Relaxed structures: Nb6WMo5

Films of Nb6WMo5 with (001) faces were cut to different thicknesses. Each has the bulk's composition, and bare surfaces. Indices refer to the conventional cell of the ordered crystal (Immm). On the cubic axes of the simpler crystal in which Mo and W aren't told apart, (001) is of the type {110}. The in-plane lattice was held at the bulk's, and all atoms relaxed.

Nb6WMo5 (Immm), relaxed in PBEsol (Quantum ESPRESSO):
{"group": "Immm", "cell": {"a": 4.514, "b": 6.394, "c": 13.544}, "sites": [["Mo", "2c", 0, 0, 0.5], ["Mo", "4i", 0, 0, 0.1661], ["Mo", "4j", 0, 0.5, 0.1669], ["Nb", "4g", 0, 0.2509, 0], ["Nb", "8l", 0, 0.2496, 0.333], ["W", "2b", 0, 0.5, 0.5]]}

The (001) surface of Nb6WMo5 (Immm), 6.8 Å film, relaxed in r2SCAN (VASP):
12
Lattice="6.446 0 0 0 4.5557 0 0 0 17.5277" pbc="T T F"
Nb 1.61 0 6.52
Nb 4.836 0 6.52
Mo 0 2.278 6.541
Mo 3.223 2.278 6.557
Mo 0 0 8.764
W 3.223 0 8.764
Nb 1.604 2.278 8.764
Nb 4.842 2.278 8.764
Nb 1.61 0 11.008
Nb 4.836 0 11.008
Mo 0 2.278 10.987
Mo 3.223 2.278 10.971

The (001) surface of Nb6WMo5 (Immm), 6.8 Å film, relaxed in PBEsol (Quantum ESPRESSO):
12
Lattice="6.3943 0 0 0 4.5132 0 0 0 17.5277" pbc="T T F"
Nb 1.595 0 6.534
Nb 4.799 0 6.534
Mo 0 2.257 6.569
Mo 3.197 2.257 6.583
Mo 0 0 8.764
W 3.197 0 8.764
Nb 1.59 2.257 8.764
Nb 4.804 2.257 8.764
Mo 3.197 2.257 10.945
Nb 1.595 0 10.993
Nb 4.799 0 10.993
Mo 0 2.257 10.959

The (001) surface of Nb6WMo5 (Immm), 13.6 Å film, relaxed in r2SCAN (VASP):
24
Lattice="6.446 0 0 0 4.5557 0 0 0 24.3055" pbc="T T F"
Nb 1.61 0 6.501
Nb 4.836 0 6.501
Mo 0 2.278 6.517
Mo 3.223 2.278 6.535
Mo 0 0 8.713
W 3.223 0 8.718
Nb 1.605 2.278 8.728
Nb 4.841 2.278 8.728
Nb 1.61 0 11.027
Nb 4.836 0 11.027
Mo 0 2.278 11.017
Mo 3.223 2.278 11.008
Mo 0 0 13.298
Mo 3.223 0 13.288
Nb 1.613 2.278 13.279
Nb 4.833 2.278 13.279
Nb 1.618 0 15.578
Nb 4.828 0 15.578
W 0 2.278 15.588
Mo 3.223 2.278 15.592
Mo 0 0 17.771
Mo 3.223 0 17.788
Nb 1.613 2.278 17.805
Nb 4.833 2.278 17.805

The (001) surface of Nb6WMo5 (Immm), 13.6 Å film, relaxed in PBEsol (Quantum ESPRESSO):
24
Lattice="6.3943 0 0 0 4.5132 0 0 0 24.3055" pbc="T T F"
Nb 1.596 0 6.549
Nb 4.799 0 6.549
Mo 0 2.257 6.577
Mo 3.197 2.257 6.591
Mo 0 0 8.749
W 3.197 0 8.754
Nb 1.592 2.257 8.763
Nb 4.803 2.257 8.763
Nb 1.596 0 11.039
Nb 4.798 0 11.039
Mo 0 2.257 11.029
Mo 3.197 2.257 11.021
Mo 0 0 13.284
Mo 3.197 0 13.276
Nb 1.601 2.257 13.266
Nb 4.793 2.257 13.266
Nb 1.605 0 15.543
Nb 4.789 0 15.543
W 0 2.257 15.552
Mo 3.197 2.257 15.556
Mo 0 0 17.714
Mo 3.197 0 17.729
Nb 1.601 2.257 17.756
Nb 4.793 2.257 17.756

The (001) surface of Nb6WMo5 (Immm), 20.3 Å film, relaxed in r2SCAN (VASP):
36
Lattice="6.446 0 0 0 4.5557 0 0 0 31.0833" pbc="T T F"
Nb 1.609 0 6.48
Nb 4.837 0 6.48
Mo 0 2.278 6.495
Mo 3.223 2.278 6.512
Mo 0 0 8.689
W 3.223 0 8.694
Nb 1.605 2.278 8.707
Nb 4.841 2.278 8.707
Nb 1.609 0 10.996
Nb 4.837 0 10.996
Mo 0 2.278 10.989
Mo 3.223 2.278 10.978
Mo 0 0 13.269
Mo 3.223 0 13.258
Nb 1.614 2.278 13.255
Nb 4.832 2.278 13.255
Nb 1.616 0 15.542
Nb 4.83 0 15.542
W 0 2.278 15.542
Mo 3.223 2.278 15.542
Mo 0 0 17.814
Mo 3.223 0 17.825
Nb 1.614 2.278 17.828
Nb 4.832 2.278 17.828
Nb 1.609 0 20.087
Nb 4.837 0 20.087
Mo 0 2.278 20.095
Mo 3.223 2.278 20.105
Mo 0 0 22.394
W 3.223 0 22.389
Nb 1.605 2.278 22.376
Nb 4.841 2.278 22.376
Nb 1.609 0 24.603
Nb 4.837 0 24.603
Mo 0 2.278 24.588
Mo 3.223 2.278 24.572

The (001) surface of Nb6WMo5 (Immm), 20.3 Å film, relaxed in PBEsol (Quantum ESPRESSO):
36
Lattice="6.3943 0 0 0 4.5132 0 0 0 31.0833" pbc="T T F"
Nb 1.595 0 6.55
Nb 4.799 0 6.55
Mo 0 2.257 6.577
Mo 3.197 2.257 6.591
Mo 0 0 8.745
W 3.197 0 8.75
Nb 1.592 2.257 8.763
Nb 4.803 2.257 8.763
Nb 1.596 0 11.032
Nb 4.799 0 11.032
Mo 0 2.257 11.024
Mo 3.197 2.257 11.015
Mo 0 0 13.286
Mo 3.197 0 13.276
Nb 1.601 2.257 13.273
Nb 4.793 2.257 13.273
Nb 1.604 0 15.542
Nb 4.79 0 15.542
W 0 2.257 15.542
Mo 3.197 2.257 15.542
Mo 0 0 17.797
Mo 3.197 0 17.807
Nb 1.601 2.257 17.81
Nb 4.793 2.257 17.81
Nb 1.596 0 20.051
Nb 4.799 0 20.051
Mo 0 2.257 20.059
Mo 3.197 2.257 20.069
Mo 0 0 22.338
W 3.197 0 22.333
Nb 1.592 2.257 22.32
Nb 4.803 2.257 22.32
Nb 1.595 0 24.533
Nb 4.799 0 24.533
Mo 0 2.257 24.506
Mo 3.197 2.257 24.493
